Crystal record: NbMnIrAl (F-43m)

The starting structure is a calculated one from the Open Quantum Materials Database.

How was it computed?
Our DFT code relaxed the cell in PBEsol, with our DFT code's soft PAW datasets, plane waves to 420 eV, Gaussian smearing of 0.1 eV. That geometry also served for MS-B86bl (VASP). A copy was also relaxed with the machine-learned potential PET-OMat-S and r2SCAN (our DFT code).

Computing times, on virtual CPUs of a shared AMD EPYC server
Method | k-points | One run
PBEsol (our DFT code) | 11×11×11 | 20 s on 1 CPU
r2SCAN (our DFT code) | 11×11×11 | 15 s on 1 CPU
MS-B86bl (VASP) | 11×11×11 | not given
HSE06 (our DFT code) | 10×10×10 | 26 s on 6 CPUs
HISS (our DFT code) | 10×10×10 | 38 s on 6 CPUs
PET-OMat-S | n/a | under 1 s on 1 CPU
PBEsol+DMFT (w2dynamics) | 10×10×10 | not given
One run is the wall time to compute the 4-atom cell from scratch, at fixed geometry with those k-points, plus any analysis of its bands, orbitals and charges, which differs between methods. DMFT's k-points and times are for primitive cells, which can have fewer atoms, and one run covers its bands and all the iterations of its loop.

The properties listed below are for a state with no moment on Mn. The formation energy's elemental references include antiferromagnetic fcc Mn. MS-B86bl is a meta-GGA “made simple”, meant for molecules on metals. The density of states is a broadened average over interpolated bands, and can be 20% or more from the value at the Fermi level itself.

Where are the atoms?
data_NbMnIrAl
_symmetry_space_group_name_H-M 'F-43m'
_symmetry_Int_Tables_number 216
_cell_length_a 6.056
_cell_length_b 6.056
_cell_length_c 6.056
_cell_angle_alpha 90
_cell_angle_beta 90
_cell_angle_gamma 90
loop_
_atom_site_label
_atom_site_fract_x
_atom_site_fract_y
_atom_site_fract_z
Al1 0 0 0.5
Mn1 0.25 0.25 0.25
Nb1 0 0 0
Ir1 0.25 0.25 0.75

What is known of its stability?
At 0 K, PBEsol finds no imaginary vibration at the zone centre.

What does the calculation predict?
Property | PBEsol | PET-OMat-S | r2SCAN | MS-B86bl
Formation energy (eV/atom) | −0.535 | −0.538 | −0.550 | n/a
Volume per atom (Å³) | 13.88 | 14.38 | 14.10 | n/a
Bulk modulus (GPa) | 245 | 226 | 242 | n/a
Density of states at E_F (states/eV per atom) | 0.12 | n/a | 0.04 | 0.05
Shear modulus (GPa) | 116 | 107 | 129 | n/a
Debye temperature from elasticity (K) | 450 | 434 | 474 | n/a
Highest phonon at Γ (cm⁻¹) | 317 | 304 | 318 | n/a

It has no band gap in PBEsol. Dynamical mean-field theory (PBEsol+DMFT in w2dynamics; U = 6 eV and J = 0.76 eV on Mn d; U = 3 eV and J = 0.48 eV on Nb d) describes the paramagnet at 600 K. Such results depend on U and J. The paramagnet is a Fermi liquid. It has a mass enhancement of 1.2 and no large unscreened d moment.